Relaxed structures: TiVSnS6

Biaxial strain was applied to a sheet of TiVSnS6 in its plane. Positive strain is tensile. Only the atoms relaxed in the strained cells.

A sheet of TiVSnS6, relaxed in PBEsol:
9
Lattice="3.3774 0 0 -1.6887 9.0148 0 0 0 15.8899" pbc="T T F"
S 1.689 0.872 6.469
S 0 4.221 6.54
S 1.689 6.945 6.503
V 0 6.2 7.938
Ti 1.689 8.905 7.868
Sn 1.689 2.999 7.968
S 1.689 5.19 9.306
S 0 1.774 9.411
S 0 7.968 9.352

A sheet of TiVSnS6, -2% biaxial strain in its plane, relaxed in PBEsol:
9
Lattice="3.3098 0 0 -1.6549 8.8348 0 0 0 15.8899" pbc="T T F"
S 1.655 6.84 6.449
S 1.655 0.87 6.466
S 0 4.132 6.505
V 0 6.076 7.874
Ti 1.655 8.725 7.911
Sn 1.655 2.929 7.994
S 1.655 5.091 9.304
S 0 7.78 9.377
S 0 1.731 9.476

A sheet of TiVSnS6, -1% biaxial strain in its plane, relaxed in PBEsol:
9
Lattice="3.3436 0 0 -1.6718 8.9249 0 0 0 15.8899" pbc="T T F"
S 1.672 0.873 6.471
S 0 4.177 6.522
S 1.672 6.896 6.472
V 0 6.137 7.898
Ti 1.672 8.814 7.893
Sn 1.672 2.964 7.985
S 1.672 5.141 9.303
S 0 1.751 9.447
S 0 7.871 9.364

A sheet of TiVSnS6, +1% biaxial strain in its plane, spin-polarized, relaxed in PBEsol:
9
Lattice="3.4112 0 0 -1.7056 9.1052 0 0 0 15.8899" pbc="T T F"
S 1.706 0.878 6.47
S 1.706 6.992 6.528
S 0 4.244 6.561
Ti 1.706 8.995 7.835
Sn 1.706 3.04 7.975
V 0 6.263 7.964
S 1.706 5.245 9.309
S 0 8.071 9.329
S 0 1.798 9.383

A sheet of TiVSnS6, +2% biaxial strain in its plane, spin-polarized, relaxed in PBEsol:
9
Lattice="3.4449 0 0 -1.7225 9.1954 0 0 0 15.8899" pbc="T T F"
S 1.722 0.877 6.462
S 0 4.28 6.579
S 1.722 7.039 6.566
Ti 1.722 9.078 7.799
Sn 1.722 3.068 7.953
V 0 6.326 8.025
S 0 1.828 9.345
S 1.722 5.292 9.311
S 0 8.188 9.315
